Relaxed structures: Ge2Bi2S2Te3

The amount of As in Ge2Bi2S2Te3 was varied, by putting it in place of one Te atom (next to 3 Ge) in cells of 36 and 18 atoms. In each cell the atoms and the lattice relaxed.

Ge2Bi2S2Te3 (R3m), relaxed in LDA (CP2K):
{"group": "R3m", "cell": {"a": 4.092, "c": 50.18}, "sites": [["Bi", "3a", 0, 0, 0.0992], ["Bi", "3a", 0, 0, 0.6806], ["Ge", "3a", 0, 0, 0.5116], ["Ge", "3a", 0, 0, 0.9171], ["S", "3a", 0, 0, 0.6027], ["S", "3a", 0, 0, 0.9871], ["Te", "3a", 0, 0, 0.2074], ["Te", "3a", 0, 0, 0.3906], ["Te", "3a", 0, 0, 0.8037]]}

As substituting for Te (next to 3 Ge) in Ge2Bi2S2Te3 (R3m), 8.33% As, relaxed in r2SCAN+rVV10 (our DFT code):
{"group": "R3m", "cell": {"a": 8.19, "c": 51.701}, "sites": [["As", "3a", 0, 0, 0.2055], ["Bi", "3a", 0, 0, 0.098], ["Bi", "3a", 0, 0, 0.6807], ["Bi", "9b", 0.1668, 0.3337, 0.0157], ["Bi", "9b", 0.1678, 0.3356, 0.4335], ["Ge", "3a", 0, 0, 0.5109], ["Ge", "3a", 0, 0, 0.9159], ["Ge", "9b", 0.1671, 0.3343, 0.2485], ["Ge", "9b", 0.1787, 0.3574, 0.8467], ["S", "3a", 0, 0, 0.6009], ["S", "3a", 0, 0, 0.9897], ["S", "9b", 0.0016, 0.5008, 0.989], ["S", "9b", 0.0051, 0.5026, 0.6013], ["Te", "3a", 0, 0, 0.3916], ["Te", "3a", 0, 0, 0.8037], ["Te", "9b", 0.0015, 0.5007, 0.2058], ["Te", "9b", 0.0025, 0.5012, 0.3911], ["Te", "9b", 0.0034, 0.5017, 0.8028]]}

As substituting for Te (next to 3 Ge) in Ge2Bi2S2Te3 (R3m), 8.33% As, relaxed in rVV10 (our DFT code):
{"group": "R3m", "cell": {"a": 8.403, "c": 52.184}, "sites": [["As", "3a", 0, 0, 0.206], ["Bi", "3a", 0, 0, 0.0962], ["Bi", "3a", 0, 0, 0.6787], ["Bi", "9b", 0.1668, 0.3337, 0.0146], ["Bi", "9b", 0.1679, 0.3359, 0.4326], ["Ge", "3a", 0, 0, 0.5111], ["Ge", "3a", 0, 0, 0.9183], ["Ge", "9b", 0.1673, 0.3346, 0.2511], ["Ge", "9b", 0.1784, 0.3568, 0.8471], ["S", "3a", 0, 0, 0.6032], ["S", "3a", 0, 0, 0.9891], ["S", "9b", 0.0034, 0.5017, 0.9881], ["S", "9b", 0.0054, 0.5027, 0.6035], ["Te", "3a", 0, 0, 0.3908], ["Te", "3a", 0, 0, 0.8028], ["Te", "9b", 0.0022, 0.5011, 0.2063], ["Te", "9b", 0.004, 0.502, 0.39], ["Te", "9b", 0.0044, 0.5022, 0.8014]]}

As substituting for Te (next to 3 Ge) in Ge2Bi2S2Te3 (R3m), 8.33% As, relaxed in LDA (CP2K):
{"group": "R3m", "cell": {"a": 8.125, "c": 50.02}, "sites": [["As", "3a", 0, 0, 0.7077], ["Bi", "3a", 0, 0, 0.178], ["Bi", "3a", 0, 0, 0.5972], ["Bi", "9b", 0.1669, 0.3337, 0.5145], ["Bi", "9b", 0.1683, 0.3365, 0.9341], ["Ge", "3a", 0, 0, 0.0112], ["Ge", "3a", 0, 0, 0.4165], ["Ge", "9b", 0.0012, 0.5006, 0.4156], ["Ge", "9b", 0.1797, 0.3594, 0.3473], ["S", "3a", 0, 0, 0.1016], ["S", "3a", 0, 0, 0.487], ["S", "9b", 0.0042, 0.5021, 0.4859], ["S", "9b", 0.0055, 0.5028, 0.1025], ["Te", "3a", 0, 0, 0.3058], ["Te", "3a", 0, 0, 0.8911], ["Te", "9b", 0.0015, 0.5008, 0.7072], ["Te", "9b", 0.005, 0.5025, 0.3042], ["Te", "9b", 0.0052, 0.5026, 0.8901]]}

As substituting for Te (next to 3 Ge) in Ge2Bi2S2Te3 (R3m), 16.7% As, relaxed in r2SCAN+rVV10 (our DFT code):
18
Lattice="4.0717 0 0 2.0358 3.5262 0 -2.0358 -1.1754 34.5783" pbc="T T T"
Bi 2.036 1.175 0.901
Te 4.072 2.351 3.097
Bi 0 0 5.275
Te 2.036 1.175 7.192
Ge 4.072 2.351 9.517
As 0 0 10.527
Ge 2.036 1.175 12.774
S 4.072 2.351 13.808
S 2.036 1.175 16.634
Bi 4.072 2.351 17.992
Te 0 0 20.218
Bi 2.036 1.175 22.367
Te 4.072 2.351 24.276
Ge 0 0 26.513
Te 2.036 1.175 27.972
Ge 4.072 2.351 30.255
S 0 0 31.237
S 4.072 2.351 34.108

As substituting for Te (next to 3 Ge) in Ge2Bi2S2Te3 (R3m), 16.7% As, relaxed in rVV10 (our DFT code):
18
Lattice="4.1721 0 0 2.0861 3.6132 0 -2.0861 -1.2044 34.9881" pbc="T T T"
Bi 2.086 1.204 0.861
Te 4.172 2.409 3.096
Bi 0 0 5.287
Te 2.086 1.204 7.216
Ge 4.172 2.409 9.654
As 0 0 10.68
Ge 2.086 1.204 13.057
S 4.172 2.409 14.086
S 2.086 1.204 16.788
Bi 4.172 2.409 18.139
Te 0 0 20.404
Bi 2.086 1.204 22.566
Te 4.172 2.409 24.492
Ge 0 0 26.828
Te 2.086 1.204 28.313
Ge 4.172 2.409 30.728
S 0 0 31.716
S 4.172 2.409 34.482

As substituting for Te (next to 3 Ge) in Ge2Bi2S2Te3 (R3m), 16.7% As, relaxed in LDA (CP2K):
18
Lattice="4.0331 0 0 2.0166 3.4928 0 -2.0166 -1.1643 33.2951" pbc="T T T"
Bi 2.017 1.164 0.828
Te 4.033 2.329 2.973
Bi 0 0 5.158
Te 2.017 1.164 7.083
Ge 4.033 2.329 9.245
As 0 0 10.299
Ge 2.017 1.164 12.24
S 4.033 2.329 13.288
S 2.017 1.164 15.791
Bi 4.033 2.329 17.18
Te 0 0 19.387
Bi 2.017 1.164 21.507
Te 4.033 2.329 23.434
Ge 0 0 25.529
Te 2.017 1.164 27.002
Ge 4.033 2.329 29.179
S 0 0 30.157
S 4.033 2.329 32.705
